Crystal record: Cd6ZnHgS6Te2 (P1)

Cd6ZnHgS6Te2 was derived from Cd3ZnS3Te (Cm; itself made from CdS by substitution) by replacing 50% of the Zn by Hg in an ordered pattern.

How was it computed?
The geometry is from HSE06 (VASP, 450 eV cutoff). Values from r2SCAN (VASP) follow a separate relaxation.

Computing times, on virtual CPUs of a shared Intel Xeon server
Method | k-points | One run
HSE06 (VASP) | 2×2×2 | 5.3 min on 16 CPUs
r2SCAN (VASP) | 4×4×4 | 4.5 min on 16 CPUs
LMBJ (VASP) | 4×4×4 | 3 min on 16 CPUs
LC-ωPBE (VASP) | 3×3×2 | 12 min on 16 CPUs
One run is the wall time to compute the 16-atom cell from scratch, at fixed geometry with those k-points, plus any analysis of its bands, orbitals and charges, which differs between methods. Semilocal runs correct the energies, forces and stresses of HSE06 (VASP) for a coarse k-mesh, and a single run's time leaves them out.

Spin-orbit coupling is left out of the properties listed below, though the crystal holds Hg and Te. The formation energy's elemental references include the S8 molecule. The HSE06 k-mesh is coarse, which can put its gap about 0.05 eV off.

What does the calculation predict?
Method | Band gap (eV) | Formation energy (eV/atom) | Volume per atom (Å³)
HSE06 | 1.07 | −0.618 | 27.10
r2SCAN | 0.57 | −0.640 | 26.98

In HSE06 the gap is direct in this ordered cell; the valence edge is mainly Te p; the conduction edge is mainly Cd s and S s. LC-ωPBE typically makes a semiconductor's gap 4.5 eV too wide. The hybrid LC-ωPBE in the program VASP disagrees on the band gap, giving 5.75 eV. Local-orbital PBEsol in the program GPAW disagrees on the band gap, giving 0.12 eV.

What is known of its stability?
At 0 K, the machine-learned potential SevenNet-l3i5 finds no imaginary vibration at the zone centre.

Where are the atoms?
The crystal is triclinic (P1). Its primitive cell in POSCAR format:
Cd6ZnHgS6Te2
1.0
7.8658 2.117 0.0439
4.4285 -2.1242 6.5253
0.0033 -8.4805 0.003
S Hg Zn Cd Te
6 1 1 6 2
Direct
0.6108 0.2729 0.8354
0.6 0.2951 0.3251
0.1114 0.7627 0.8504
0.108 0.7614 0.3225
0.0189 0.3545 0.6663
0.0212 0.35 0.1682
0.3201 0.6643 0.662
0.3167 0.655 0.1655
0.4079 0.1124 0.8302
0.4114 0.1199 0.3173
0.9424 0.564 0.8466
0.9338 0.568 0.3397
0.837 0.1635 0.6695
0.8387 0.162 0.168
0.5215 0.8588 0.6642
0.5083 0.8436 0.1691